Crystal record: Ti2Au2InGa3 (Fmmm)

This crystal was modelled from TiAuAl2 (P4/mmm) by replacing Al by In, then replacing 75% of the In by Ga in an ordered pattern.

We optimised the atoms and lattice with plane-wave r2SCAN, keeping the symmetry. For comparison we relaxed it with the hybrid HSE06, PBEsol and the machine-learned potential PET-MAD-S 1.6.

Computing times, on virtual CPUs of a shared AMD EPYC server
Method | k-points | One run
r2SCAN | 8×8×8 | 82 s on 1 CPU
PBEsol | 8×8×8 | 57 s on 1 CPU
r2SCAN+SOC | 8×8×8 | 2 min on 2 CPUs
HSE06 | 7×7×7 | 46 s on 8 CPUs
PET-MAD-S 1.6 | n/a | 1.1 s on 1 CPU
One run is the wall time to compute the 8-atom cell from scratch, at fixed geometry with those k-points, plus any analysis of its bands, orbitals and charges, which differs between methods.

HSE06 tends to make a metal's bands too wide and its moments too large, so a GGA is often nearer to measurement. The density of states is a broadened average over interpolated bands, and can be 20% or more from the value at the Fermi level itself.

The crystal is orthorhombic (Fmmm). Its primitive cell in POSCAR format:
Ti2Au2InGa3
1.0
3.9266 2.9559 -2.9559
3.9266 2.8885 2.8885
3.9266 -2.8885 -2.8885
Ga In Ti Au
3 1 2 2
Direct
0 0.5 0
0 0 0.5
0.5 0 0
0.5 0.5 0.5
0 0 0
0 0.5 0.5
0.5 0 0.5
0.5 0.5 0

Property | r2SCAN | HSE06 | PBEsol | PET-MAD-S 1.6
Formation energy (eV/atom) | −0.363 | −0.351 | −0.389 | −0.348
Volume per atom (Å³) | 16.76 | 16.78 | 16.46 | 16.75
Bulk modulus (GPa) | n/a | 123 | 127 | 101
Density of states within 0.4 eV of E_F (states/eV per atom) | 0.47 | 0.40 | 0.49 | n/a
Shear modulus (GPa) | n/a | 48 | 51 | 40
Debye temperature from elasticity (K) | n/a | 285 | 293 | 260

It has no band gap in r2SCAN, and the states at the Fermi level are mainly Ti d. It has none in HSE06 either.

At 0 K, r2SCAN finds no imaginary vibration at the zone centre. Its r2SCAN energy of mixing from TiAuIn2 and TiAuGa2 in the P4/mmm structure is +30 meV/atom.